Relaxed structures: HfSe2

In HfSe2, one Hf atom in 9 was replaced by Sb or La. All runs used one cell of 27 atoms, in which the atoms and the lattice relaxed.

Sb substituting for Hf in HfSe2 (P-3m1), 1 in 9, relaxed in r2SCAN+D3(BJ):
{"group": "R-3m", "cell": {"a": 11.326, "c": 18.556}, "sites": [["Hf", "6c", 0, 0, 0.3321], ["Hf", "18f", 0, 0.3362, 0], ["Sb", "3a", 0, 0, 0], ["Se", "18h", 0.1036, 0.5518, 0.7504], ["Se", "18h", 0.1105, 0.2209, 0.4174], ["Se", "18h", 0.1109, 0.2218, 0.7504]]}

Sb substituting for Hf in HfSe2 (P-3m1), 1 in 9, relaxed in rVV10:
{"group": "R-3m", "cell": {"a": 11.504, "c": 18.384}, "sites": [["Hf", "6c", 0, 0, 0.3323], ["Hf", "18f", 0, 0.3353, 0], ["Sb", "3a", 0, 0, 0], ["Se", "18h", 0.0987, 0.5493, 0.7532], ["Se", "18h", 0.1103, 0.2206, 0.419], ["Se", "18h", 0.1109, 0.2218, 0.7527]]}

La substituting for Hf in HfSe2 (P-3m1), 1 in 9, relaxed in r2SCAN+D3(BJ):
{"group": "R-3m", "cell": {"a": 11.501, "c": 18.274}, "sites": [["Hf", "6c", 0, 0, 0.3306], ["Hf", "18f", 0, 0.3365, 0], ["La", "3a", 0, 0, 0], ["Se", "18h", 0.0865, 0.5432, 0.7528], ["Se", "18h", 0.1095, 0.219, 0.416], ["Se", "18h", 0.111, 0.222, 0.7514]]}

La substituting for Hf in HfSe2 (P-3m1), 1 in 9, relaxed in rVV10:
{"group": "R-3m", "cell": {"a": 11.629, "c": 18.325}, "sites": [["Hf", "6c", 0, 0, 0.3304], ["Hf", "18f", 0, 0.3364, 0], ["La", "3a", 0, 0, 0], ["Se", "18h", 0.0869, 0.5435, 0.7543], ["Se", "18h", 0.1095, 0.2189, 0.4174], ["Se", "18h", 0.1111, 0.2221, 0.7529]]}
